Relaxed structures: La2NiZnO6

One point defect at a time was put into La2NiZnO6: O vacancy (5-fold site); Ni vacancy; La vacancy. The perfect cell has 40 atoms. Its lattice was held, and the atoms relaxed.

La2NiZnO6 (C2/m), relaxed in r2SCAN:
{"group": "C2/m", "cell": {"a": 9.42, "b": 5.425, "c": 5.523, "beta": 125.44}, "sites": [["La", "4i", 0.2491, 0, 0.7453], ["Ni", "2d", 0, 0.5, 0.5], ["O", "4i", 0.2399, 0.5, 0.8053], ["O", "8j", 0.0356, 0.2581, 0.2974], ["Zn", "2a", 0, 0, 0]]}

A neutral O vacancy (5-fold site) in La2NiZnO6 (C2/m), 40-atom cell, spin-polarized, relaxed in r2SCAN:
39
Lattice="-3.1979 5.425 4.5029 3.1979 5.425 -4.5029 -6.2223 -5.425 -4.4934" pbc="T T T"
O -3.528 1.374 -7.708
Ni -4.595 2.709 -6.734
O -0.972 1.305 -5.946
La -3.093 0 -5.664
O -3.331 2.67 -5.361
Zn -1.509 2.673 -4.51
O -4.388 0 -3.612
O 0.318 2.68 -3.629
La -4.677 -2.616 -3.362
La -4.677 2.616 -3.362
La -0.038 5.425 -3.358
O -6.726 4.051 -3.205
O -2.238 4.129 -3.242
O -2.238 6.721 -3.242
O -6.809 -1.374 -3.12
O -2.094 1.31 -3.114
O -6.809 1.374 -3.12
Ni -3.108 0 -2.232
Ni -7.793 2.716 -2.231
Ni -3.114 5.425 -2.225
O 0.602 4.032 -1.357
O -4.17 4.12 -1.444
O 0.602 6.818 -1.357
O -4.115 -1.299 -1.328
O -4.115 1.299 -1.328
La -6.236 0 -1.169
O 0.688 1.345 -1.216
La -1.54 2.723 -1.135
La -1.54 8.127 -1.135
O -6.529 2.755 -0.858
O -1.895 0 -0.842
O -1.806 5.425 -0.8
Zn -0.093 0 -0.026
Zn -4.707 2.752 -0.007
Zn 0.002 5.425 -0.012
O -2.88 2.745 0.874
La -3.105 5.425 1.21
O -5.292 4.115 1.389
O -2.51 4.079 3.287

A neutral O vacancy (5-fold site) in La2NiZnO6 (C2/m), 40-atom cell, spin-polarized, relaxed in PBEsol (doubtful):
39
Lattice="-3.1849 5.3885 4.4977 3.1849 5.3885 -4.4977 -6.1775 -5.3885 -4.4745" pbc="T T T"
O -3.514 1.384 -7.652
Ni -4.559 2.693 -6.707
O -0.957 1.309 -5.932
La -3.04 0 -5.645
O -3.317 2.657 -5.326
Zn -6.162 0 -4.471
Zn -1.492 2.655 -4.497
O -4.34 0 -3.625
O 0.334 2.653 -3.637
La -4.641 -2.607 -3.326
La -4.641 2.607 -3.326
La -0.043 5.389 -3.346
O -6.699 4.005 -3.154
O -2.211 4.096 -3.243
O -2.211 6.681 -3.243
O -6.754 -1.361 -3.072
O -2.057 1.303 -3.098
O -6.754 1.361 -3.072
Ni -3.157 5.389 -2.295
Ni -3.079 0 -2.223
Ni -7.744 2.695 -2.21
O 0.588 4.001 -1.371
O -4.142 4.079 -1.434
O 0.588 6.776 -1.371
O -4.097 -1.291 -1.323
O -4.097 1.291 -1.323
O 0.681 1.358 -1.245
La -1.546 2.732 -1.154
La -1.546 8.045 -1.154
La -6.204 0 -1.097
O -1.88 0 -0.815
O -6.502 2.732 -0.828
O -1.754 5.389 -0.804
Zn -0.088 0 -0.017
Zn -4.677 2.734 0
O -2.851 2.735 0.861
La -3.064 5.389 1.182
O -5.242 4.086 1.4
O -2.504 4.031 3.252

A neutral Ni vacancy in La2NiZnO6 (C2/m), 40-atom cell, spin-polarized, relaxed in r2SCAN:
{"group": "C2/m", "cell": {"a": 11.046, "b": 10.85, "c": 9.42, "beta": 125.44}, "sites": [["La", "4i", 0.1189, 0, 0.2561], ["La", "4i", 0.1332, 0.5, 0.2545], ["La", "8j", 0.1179, 0.2424, 0.7423], ["Ni", "2d", 0, 0.5, 0.5], ["Ni", "4g", 0, 0.2504, 0], ["O", "4i", 0.1567, 0, 0.7647], ["O", "4i", 0.1583, 0.5, 0.7371], ["O", "8j", 0.0974, 0.3795, 0.4595], ["O", "8j", 0.0976, 0.3715, 0.9584], ["O", "8j", 0.1001, 0.1302, 0.9631], ["O", "8j", 0.118, 0.128, 0.4754], ["O", "8j", 0.1532, 0.2513, 0.2376], ["Zn", "4f", 0.25, 0.25, 0.5], ["Zn", "4i", 0.2434, 0.5, 0.9853]]}

A neutral Ni vacancy in La2NiZnO6 (C2/m), 40-atom cell, spin-polarized, relaxed in PBEsol (doubtful):
{"group": "C2/m", "cell": {"a": 11.022, "b": 10.777, "c": 9.362, "beta": 125.44}, "sites": [["La", "4i", 0.1174, 0, 0.2567], ["La", "4i", 0.1366, 0.5, 0.2519], ["La", "8j", 0.1171, 0.2412, 0.7426], ["Ni", "2d", 0, 0.5, 0.5], ["Ni", "4g", 0, 0.2505, 0], ["O", "4i", 0.154, 0, 0.765], ["O", "4i", 0.1619, 0.5, 0.7372], ["O", "8j", 0.095, 0.3798, 0.4545], ["O", "8j", 0.0952, 0.3715, 0.9548], ["O", "8j", 0.0988, 0.1301, 0.961], ["O", "8j", 0.1195, 0.1284, 0.4771], ["O", "8j", 0.1559, 0.2506, 0.2375], ["Zn", "4f", 0.25, 0.25, 0.5], ["Zn", "4i", 0.2429, 0.5, 0.9846]]}

A neutral La vacancy in La2NiZnO6 (C2/m), 40-atom cell, spin-polarized, relaxed in r2SCAN:
39
Lattice="-3.1979 5.425 4.5029 3.1979 5.425 -4.5029 -6.2223 -5.425 -4.4934" pbc="T T T"
Zn -3.036 0 -8.909
Ni -4.625 -2.721 -6.728
Ni -4.625 2.721 -6.728
O -3.355 2.873 -5.38
Zn -6.131 0 -4.548
Zn -1.587 2.607 -4.533
O 0.252 2.694 -3.571
O -4.416 5.425 -3.587
O -4.432 0 -3.465
O -6.914 -3.893 -3.324
La -4.675 -2.745 -3.336
La -4.675 2.745 -3.336
O -6.914 3.893 -3.324
La 0.047 5.425 -3.298
O -6.857 -1.373 -3.19
O -6.857 1.373 -3.19
O -2.128 4.136 -3.239
O -2.128 6.714 -3.239
O -2.103 1.341 -3.082
Ni -3.091 0 -2.25
Ni -3.104 5.425 -2.252
O -4.088 -1.321 -1.326
O -4.088 1.321 -1.326
O 0.632 1.35 -1.346
O -3.862 4.01 -1.33
O 0.575 3.951 -1.302
O -3.862 6.84 -1.33
O 0.575 6.899 -1.302
La -6.271 0 -1.109
La -1.578 2.708 -1.114
La -1.578 8.142 -1.114
O -1.85 0 -0.855
O -6.553 2.552 -0.877
O -1.75 5.425 -0.943
Zn -4.785 2.818 -0.03
O -2.946 2.731 0.932
La -3.178 5.425 1.094
O -5.301 4.084 1.42
O -2.566 4.075 3.157

A neutral La vacancy in La2NiZnO6 (C2/m), 40-atom cell, spin-polarized, relaxed in PBEsol:
39
Lattice="-3.1849 5.3885 4.4977 3.1849 5.3885 -4.4977 -6.1775 -5.3885 -4.4745" pbc="T T T"
Zn -2.995 0 -8.87
Ni -4.586 -2.699 -6.711
Ni -4.586 2.699 -6.711
O -3.334 2.858 -5.352
Zn -6.079 0 -4.537
Zn -1.573 2.578 -4.517
O 0.258 2.659 -3.576
O -4.358 5.389 -3.605
O -4.461 0 -3.417
O -6.84 -3.842 -3.322
La -4.643 -2.686 -3.325
La -4.643 2.686 -3.325
O -6.84 3.842 -3.322
La 0.045 5.389 -3.317
O -6.817 -1.352 -3.158
O -6.817 1.352 -3.158
O -2.081 4.108 -3.215
O -2.081 6.669 -3.215
O -2.09 1.332 -3.066
Ni -3.086 0 -2.243
Ni -3.088 5.389 -2.246
O 0.613 1.34 -1.353
O -3.847 3.964 -1.358
O -3.847 6.813 -1.358
O -4.041 -1.323 -1.283
O -4.041 1.323 -1.283
O 0.551 3.932 -1.325
O 0.551 6.845 -1.325
La -6.198 0 -1.125
La -1.571 2.688 -1.1
La -1.571 8.089 -1.1
O -6.519 2.531 -0.855
O -1.761 5.389 -0.9
O -1.82 0 -0.838
Zn -4.758 2.81 -0.02
O -2.927 2.729 0.922
La -3.141 5.389 1.126
O -5.275 4.057 1.432
O -2.572 4.049 3.144
